Relaxed structures: SiC

In strained SiC, one C atom in 16 was replaced by B or N. All runs used one cell of 32 atoms, in which the atoms and the lattice normal to the strained plane relaxed.

B substituting for C in SiC (I4/mmm), under +2% of biaxial strain in the (001) plane, 1 in 16, relaxed in PBEsol (GPAW):
{"group": "I4/mmm", "cell": {"a": 8.235, "c": 8.046}, "sites": [["B", "2a", 0, 0, 0], ["C", "2b", 0, 0, 0.5], ["C", "4c", 0, 0.5, 0], ["C", "8h", 0.2483, 0.2483, 0.5], ["C", "16n", 0, 0.252, 0.2518], ["Si", "4d", 0, 0.5, 0.25], ["Si", "4e", 0, 0, 0.2535], ["Si", "8f", 0.25, 0.25, 0.25], ["Si", "8i", 0, 0.2536, 0], ["Si", "8j", 0, 0.25, 0.5]]}

N substituting for C in SiC (I4/mmm), under +2% of biaxial strain in the (001) plane, 1 in 16, relaxed in PBEsol (GPAW):
{"group": "I4/mmm", "cell": {"a": 8.235, "c": 7.981}, "sites": [["C", "2b", 0, 0, 0.5], ["C", "4c", 0, 0.5, 0], ["C", "8h", 0.2484, 0.2484, 0], ["C", "16n", 0, 0.2481, 0.2484], ["N", "2a", 0, 0, 0], ["Si", "4d", 0, 0.5, 0.25], ["Si", "4e", 0, 0, 0.251], ["Si", "8f", 0.25, 0.25, 0.25], ["Si", "8i", 0, 0.2554, 0], ["Si", "8j", 0, 0.2486, 0.5]]}
